Computed properties of BaPt2CuGa4 (R-3m)

The starting structure is a calculated one from the Alexandria database (agm004789797).

Method
The geometry is from r2SCAN (our DFT code, 500 eV cutoff) under symmetry constraints. Values from PBEsol (our DFT code) and the machine-learned potential PET-OMAD-S follow a separate relaxation.

Computing times, on virtual CPUs of a shared AMD EPYC server
Method | k-points | One run
r2SCAN (our DFT code) | 10×10×10 | 2 min on 1 CPU
r2SCAN (GPAW) | 10×10×10 | not given
PBEsol (our DFT code) | 10×10×10 | 76 s on 1 CPU
r2SCAN-L (VASP) | 10×10×10 | not given
r2SCAN+SOC (our DFT code) | 10×10×10 | 84 s on 4 CPUs
HSE06 (our DFT code) | 10×10×10 | 81 s on 16 CPUs
PET-OMAD-S | n/a | under 1 s on 1 CPU
One run is the wall time to compute the 8-atom cell from scratch, at fixed geometry with those k-points, plus any analysis of its bands, orbitals and charges, which differs between methods.

The density of states is a broadened average over interpolated bands, and can be 20% or more from the value at the Fermi level itself.

Structure
data_BaPt2CuGa4
_symmetry_space_group_name_H-M 'R-3m'
_symmetry_Int_Tables_number 166
_cell_length_a 4.295
_cell_length_b 4.295
_cell_length_c 28.919
_cell_angle_alpha 90
_cell_angle_beta 90
_cell_angle_gamma 120
loop_
_atom_site_label
_atom_site_fract_x
_atom_site_fract_y
_atom_site_fract_z
Cu1 0 0 0.5
Ga1 0 0 0.1332
Ga2 0 0 0.4111
Ba1 0 0 0
Pt1 0 0 0.225

Properties
Property | r2SCAN | PBEsol | PET-OMAD-S
Formation energy (eV/atom) | −0.570 | −0.534 | −0.515
Volume per atom (Å³) | 19.25 | 18.78 | 18.73
Bulk modulus (GPa) | n/a | 81 | n/a
Density of states at E_F (states/eV per atom) | 0.40 | 0.43 | n/a
Highest phonon at Γ (cm⁻¹) | n/a | 188 | 188

It has no band gap in r2SCAN. It has none in HSE06 either.

Stability
At 0 K, PET-OMAD-S finds almost no stiffness against one strain.